Relaxed structures: PdAs2

Films of PdAs2 with (001) faces were cut to different thicknesses. Each has the bulk's composition, and bare surfaces. The in-plane lattice was held at the bulk's, and all atoms relaxed.

The (001) surface of PdAs2 (Pa-3), 6.1 Å film, relaxed in PBE (VASP):
12
Lattice="6.0771 0 0 0 6.0771 0 0 0 17.4578" pbc="T T F"
As 5.296 2.244 6.657
As 3.82 5.283 6.657
Pd 6.007 0.036 7.427
Pd 3.108 3.075 7.427
As 2.296 0.758 7.716
As 0.743 3.796 7.716
As 5.335 0.758 9.742
As 3.781 3.796 9.742
Pd 2.969 0.036 10.031
Pd 0.07 3.075 10.031
As 2.257 2.244 10.801
As 0.782 5.283 10.801

The (001) surface of PdAs2 (Pa-3), 9.1 Å film, relaxed in PBE (VASP):
18
Lattice="6.0771 0 0 0 6.0771 0 0 0 20.4963" pbc="T T F"
As 5.256 1.705 6.664
As 3.86 4.744 6.664
Pd 3.053 2.562 7.456
Pd 6.063 5.6 7.456
As 2.35 0.237 7.813
As 0.689 3.275 7.813
As 5.337 0.746 9.545
As 3.779 3.785 9.545
Pd 3.039 0 10.248
Pd 0 3.039 10.248
As 2.298 2.293 10.951
As 0.74 5.331 10.951
As 5.388 2.802 12.684
As 3.728 5.84 12.684
Pd 0.014 0.477 13.04
Pd 3.024 3.515 13.04
As 2.217 1.334 13.832
As 0.821 4.372 13.832

The (001) surface of PdAs2 (Pa-3), 12.2 Å film, relaxed in PBE (VASP):
24
Lattice="6.0771 0 0 0 6.0771 0 0 0 23.5348" pbc="T T F"
As 5.263 2.037 6.654
As 3.853 5.076 6.654
Pd 3.05 2.887 7.409
Pd 6.066 5.926 7.409
As 2.353 0.56 7.841
As 0.686 3.598 7.841
As 5.341 0.933 9.544
As 3.775 3.972 9.544
Pd 3.011 0.178 10.261
Pd 0.028 3.217 10.261
As 2.347 2.52 10.928
As 0.692 5.558 10.928
As 5.385 2.52 12.607
As 3.73 5.558 12.607
Pd 6.049 0.178 13.274
Pd 3.066 3.217 13.274
As 2.303 0.933 13.991
As 0.736 3.972 13.991
As 5.391 0.56 15.694
As 3.725 3.598 15.694
Pd 0.011 2.887 16.126
Pd 3.027 5.926 16.126
As 2.224 2.037 16.881
As 0.814 5.076 16.881
